Relaxed structures: Sn3Ge13

One point defect at a time was put into Sn3Ge13: Ge vacancy (site 4 of 13); Ge vacancy (site 6 of 13). The perfect cell has 48 atoms. Its lattice was held, and the atoms relaxed.

A neutral Ge vacancy (site 4 of 13) in Sn3Ge13 (Cm), 48-atom cell, relaxed in r2SCAN:
47
Lattice="6.1984 -3.5787 -0.0022 6.1927 3.5688 -0.0011 -2.0734 1.1971 27.2283" pbc="T T T"
Ge 6.195 -3.574 0.01
Ge 4.124 -0.003 0.011
Ge 8.259 -0.005 0.008
Ge 6.192 -1.185 0.809
Ge 4.13 2.378 0.806
Ge 8.247 2.374 0.809
Ge 2.097 -1.168 3.3
Ge 6.19 -1.235 3.299
Ge 4.083 2.406 3.293
Ge 2.058 1.195 4.041
Ge 10.317 1.186 4.039
Sn 6.182 1.194 4.453
Sn 2.07 1.193 6.711
Sn 10.325 1.176 6.709
Sn 4.626 0.276 7.715
Sn 7.775 0.274 7.734
Sn 6.199 3 7.715
Ge 4.146 0.003 10.397
Ge 8.252 -0.001 10.406
Ge 6.195 3.552 10.397
Ge 6.197 -1.194 11.211
Ge 4.135 2.375 11.212
Ge 8.258 2.374 11.211
Ge 2.077 -1.185 13.702
Ge 6.195 -1.21 13.701
Ge 4.117 2.386 13.702
Ge 4.131 -2.385 14.511
Ge 2.063 1.191 14.512
Ge 6.193 1.187 14.482
Ge 4.13 -2.385 16.98
Ge 2.062 1.191 16.981
Ge 6.192 1.188 16.959
Sn 4.13 0.001 17.986
Sn 8.253 -0.002 17.985
Sn 6.189 3.567 17.986
Ge 4.126 0.001 20.66
Ge 8.253 -0.002 20.659
Ge 6.187 3.571 20.66
Ge 2.06 -1.189 21.463
Ge 6.19 -1.193 21.462
Ge 4.121 2.384 21.463
Ge 2.058 -1.188 23.95
Ge 6.188 -1.192 23.949
Ge 4.119 2.385 23.948
Ge 4.123 -2.38 24.75
Ge 6.184 1.192 24.749
Ge 2.055 1.194 24.751

A neutral Ge vacancy (site 4 of 13) in Sn3Ge13 (Cm), 48-atom cell, relaxed in PBEsol:
47
Lattice="6.1807 -3.5684 0.001 6.1803 3.5677 0.0005 -2.057 1.1876 27.2223" pbc="T T T"
Ge 6.179 -3.561 0.029
Ge 4.114 -0.003 0.029
Ge 8.244 -0.002 0.028
Ge 6.179 -1.176 0.832
Ge 4.129 2.373 0.83
Ge 8.228 2.372 0.832
Ge 2.076 -1.178 3.324
Ge 6.179 -1.209 3.324
Ge 4.1 2.39 3.319
Ge 2.059 1.191 4.048
Ge 10.299 1.188 4.049
Sn 6.176 1.192 4.555
Sn 2.066 1.19 6.711
Sn 10.302 1.183 6.712
Sn 4.627 0.285 7.689
Sn 7.742 0.287 7.7
Sn 6.187 2.987 7.689
Ge 4.132 0.003 10.367
Ge 8.235 0.003 10.372
Ge 6.183 3.555 10.367
Ge 6.183 -1.185 11.184
Ge 4.13 2.373 11.183
Ge 8.237 2.374 11.184
Ge 2.074 -1.183 13.677
Ge 6.182 -1.205 13.678
Ge 4.11 2.384 13.677
Ge 4.122 -2.38 14.492
Ge 2.062 1.188 14.492
Ge 6.182 1.188 14.46
Ge 6.184 1.187 16.941
Ge 4.124 -2.381 16.965
Ge 2.063 1.187 16.965
Sn 4.128 0.001 17.991
Sn 8.239 0 17.992
Sn 6.183 3.56 17.991
Ge 4.124 0 20.664
Ge 8.241 -0.001 20.665
Ge 6.182 3.565 20.664
Ge 2.063 -1.19 21.467
Ge 6.182 -1.192 21.468
Ge 4.121 2.378 21.47
Ge 2.062 -1.19 23.958
Ge 6.183 -1.191 23.958
Ge 4.122 2.378 23.96
Ge 4.123 -2.378 24.759
Ge 2.061 1.187 24.759
Ge 6.183 1.187 24.758

A neutral Ge vacancy (site 6 of 13) in Sn3Ge13 (Cm), 48-atom cell, relaxed in r2SCAN:
47
Lattice="6.1984 -3.5787 -0.0022 6.1927 3.5688 -0.0011 -2.0734 1.1971 27.2283" pbc="T T T"
Ge 2.102 -1.212 0.679
Ge 6.231 -1.218 0.678
Ge 4.174 2.353 0.678
Ge 6.268 -1.235 3.166
Ge 4.219 2.327 3.166
Ge 8.328 2.333 3.166
Ge 6.295 1.129 4.006
Ge 10.394 1.132 3.951
Ge 2.143 1.156 3.953
Sn 10.43 1 6.606
Sn 2.275 1.19 6.609
Sn 6.388 1.075 6.693
Sn 4.263 -0.148 7.992
Sn 0.192 -0.042 7.994
Sn 8.456 -0.119 8.248
Ge 4.298 0.194 10.627
Ge 6.106 3.325 10.627
Ge 8.55 -0.174 11.014
Ge 6.242 -1.312 11.204
Ge 2.189 -1.174 11.205
Ge 3.825 2.554 13.354
Ge 1.92 -1.062 13.653
Ge 6.01 -1.135 13.652
Ge 5.969 1.317 14.257
Ge 1.895 1.314 14.437
Ge 10.132 1.267 14.434
Ge 6.039 1.276 16.764
Ge 10.206 1.232 16.891
Ge 1.962 1.268 16.893
Sn 4.032 0.067 17.873
Sn 8.103 0.084 17.853
Sn 6.083 3.619 17.873
Ge 4.075 0.031 20.545
Ge 8.186 0.037 20.532
Ge 6.136 3.6 20.545
Ge 2.012 -1.16 21.348
Ge 6.141 -1.166 21.347
Ge 4.067 2.415 21.336
Ge 2.05 -1.183 23.831
Ge 6.18 -1.187 23.83
Ge 4.108 2.391 23.825
Ge 4.121 -2.378 24.624
Ge 2.052 1.196 24.625
Ge 6.182 1.194 24.626
Ge -2.04 1.179 27.109
Ge 2.089 1.174 27.108
Ge 6.221 1.171 27.115

A neutral Ge vacancy (site 6 of 13) in Sn3Ge13 (Cm), 48-atom cell, relaxed in PBEsol:
47
Lattice="6.1807 -3.5684 0.001 6.1803 3.5677 0.0005 -2.057 1.1876 27.2223" pbc="T T T"
Ge 2.061 -1.189 0.682
Ge 6.18 -1.19 0.683
Ge 4.12 2.379 0.68
Ge 2.062 -1.19 3.173
Ge 6.182 -1.191 3.173
Ge 4.122 2.377 3.17
Ge 4.122 -2.376 3.975
Ge 2.059 1.187 3.974
Ge 6.185 1.186 3.975
Sn 10.304 1.096 6.641
Sn 2.142 1.233 6.64
Sn 6.114 1.227 6.642
Sn 4.125 -0.061 8.133
Sn 0.055 0.026 8.133
Sn 8.198 0.024 8.145
Ge 8.535 -0.17 10.813
Ge 4.131 0.331 10.798
Ge 5.899 3.393 10.798
Ge 2.068 -1.191 11.176
Ge 6.185 -1.196 11.177
Ge 4.112 2.383 13.214
Ge 2.057 -1.186 13.646
Ge 6.175 -1.189 13.646
Ge 6.127 1.22 14.345
Ge 10.296 1.135 14.351
Ge 2.104 1.221 14.35
Ge 2.084 1.203 16.823
Ge 6.156 1.203 16.818
Ge 10.3 1.161 16.824
Sn 0.013 0.006 17.867
Sn 4.121 -0.015 17.867
Sn 8.227 0.008 17.867
Ge 0.006 0.003 20.538
Ge 4.121 -0.007 20.539
Ge 8.236 0.002 20.539
Ge 2.061 -1.19 21.344
Ge 6.182 -1.19 21.345
Ge 4.121 2.378 21.329
Ge 2.063 -1.191 23.83
Ge 6.183 -1.191 23.83
Ge 4.122 2.377 23.82
Ge 2.064 1.188 24.622
Ge 6.182 1.188 24.622
Ge 10.304 1.186 24.622
Ge 2.064 1.188 27.109
Ge 6.182 1.188 27.109
Ge 10.304 1.186 27.11
